Relaxed structures: NbI5

In NbI5 at 6 GPa, every Nb atom was replaced by V, Sb or Ta. Each began in the structure of NbI5, and the atoms and the lattice relaxed at 6 GPa within its symmetry.

NbI5 (P-1), at 6 GPa, relaxed in rev-vdW-DF2 (VASP):
{"group": "P-1", "cell": {"a": 6.521, "b": 7.088, "c": 9.623, "alpha": 108.96, "beta": 90.2, "gamma": 117.02}, "sites": [["I", "2i", 0.0761, 0.803, 0.5391], ["I", "2i", 0.1378, 0.5992, 0.8529], ["I", "2i", 0.2747, 0.2102, 0.9474], ["I", "2i", 0.3356, 0.9933, 0.2468], ["I", "2i", 0.4855, 0.6167, 0.3532], ["Nb", "2i", 0.1082, 0.2215, 0.2211]]}

VI5 (P-1), at 6 GPa, spin-polarized, relaxed in rev-vdW-DF2 (VASP):
{"group": "P-1", "cell": {"a": 6.371, "b": 6.907, "c": 9.403, "alpha": 108.49, "beta": 90.15, "gamma": 117.24}, "sites": [["I", "2i", 0.073, 0.8028, 0.5445], ["I", "2i", 0.1365, 0.5994, 0.8509], ["I", "2i", 0.2698, 0.2069, 0.9483], ["I", "2i", 0.3355, 0.996, 0.248], ["I", "2i", 0.4771, 0.608, 0.3522], ["V", "2i", 0.106, 0.216, 0.2144]]}

SbI5 (P-1), at 6 GPa, relaxed in rev-vdW-DF2 (VASP):
{"group": "P-1", "cell": {"a": 6.877, "b": 6.948, "c": 9.261, "alpha": 101.0, "beta": 95.95, "gamma": 114.37}, "sites": [["I", "2i", 0.0749, 0.7976, 0.5148], ["I", "2i", 0.1506, 0.5821, 0.8491], ["I", "2i", 0.297, 0.2159, 0.9391], ["I", "2i", 0.3616, 0.9522, 0.2405], ["I", "2i", 0.4757, 0.6287, 0.3929], ["Sb", "2i", 0.0934, 0.197, 0.2207]]}

TaI5 (P-1), at 6 GPa, relaxed in rev-vdW-DF2 (VASP):
{"group": "P-1", "cell": {"a": 6.52, "b": 7.109, "c": 9.663, "alpha": 108.97, "beta": 90.26, "gamma": 116.89}, "sites": [["I", "2i", 0.0769, 0.8037, 0.5405], ["I", "2i", 0.1365, 0.5992, 0.8525], ["I", "2i", 0.2736, 0.2081, 0.9485], ["I", "2i", 0.3338, 0.9941, 0.2479], ["I", "2i", 0.4839, 0.6151, 0.352], ["Ta", "2i", 0.1081, 0.2212, 0.2217]]}
